Relaxed structures: Ga3Se2S

Sheets with different numbers of layers were taken from layered Ga3Se2S, stacked as in the bulk. Each sheet stands free in vacuum, and its atoms and in-plane lattice relaxed.

Ga3Se2S (Cm), relaxed in PBE+D3(BJ) (GPAW):
{"group": "Cm", "cell": {"a": 15.883, "b": 3.724, "c": 11.657, "beta": 124.74}, "sites": [["Ga", "2a", 0.0685, 0, 0.9845], ["Ga", "2a", 0.0968, 0.5, 0.3511], ["Ga", "2a", 0.236, 0.5, 0.3175], ["Ga", "2a", 0.26, 0, 0.6791], ["Ga", "2a", 0.3998, 0, 0.6478], ["Ga", "2a", 0.4314, 0.5, 0.0219], ["S", "2a", 0.0901, 0, 0.4734], ["S", "2a", 0.4271, 0, 0.1465], ["Se", "2a", 0.0235, 0, 0.7441], ["Se", "2a", 0.1923, 0.5, 0.0777], ["Se", "2a", 0.2507, 0.5, 0.8119], ["Se", "2a", 0.3599, 0, 0.4103]]}

A sheet of Ga3Se2S (Cm), 1 layer, relaxed in PBE+D3(BJ) (GPAW):
12
Lattice="3.7267 0 0 -1.8634 9.6519 0 0 0 17.8786" pbc="T T F"
Se 0 2.143 6.534
Se 1.863 5.359 6.498
Se 0 8.584 6.512
Ga 1.863 3.226 7.739
Ga 0 6.429 7.715
Ga 1.863 9.643 7.739
Ga 1.863 3.257 10.194
Ga 0 6.433 10.17
Ga 1.863 9.615 10.195
S 1.863 5.395 11.235
S 0 8.549 11.239
Se 0 2.147 11.4

A sheet of Ga3Se2S (Cm), 2 layers, relaxed in PBE+D3(BJ) (GPAW):
24
Lattice="3.7283 0 0 -1.8641 9.6552 0 0 0 25.7478" pbc="T T F"
Se 0 2.143 6.522
Se 1.864 5.367 6.487
Se 0 8.586 6.503
Ga 1.864 3.231 7.721
Ga 0 6.432 7.708
Ga 1.864 9.645 7.728
Ga 1.864 3.264 10.172
Ga 0 6.436 10.165
Ga 1.864 9.617 10.182
S 1.864 5.396 11.224
S 0 8.555 11.228
Se 0 2.152 11.37
Se 1.864 3.214 14.431
Se 0 6.423 14.378
Se 1.864 9.645 14.398
Ga 1.864 1.053 15.618
Ga 0 4.298 15.629
Ga 1.864 7.488 15.594
Ga 1.864 7.497 18.049
Ga 1.864 1.027 18.073
Ga 0 4.326 18.081
S 0 6.464 19.119
S 1.864 9.616 19.114
Se 1.864 3.21 19.281
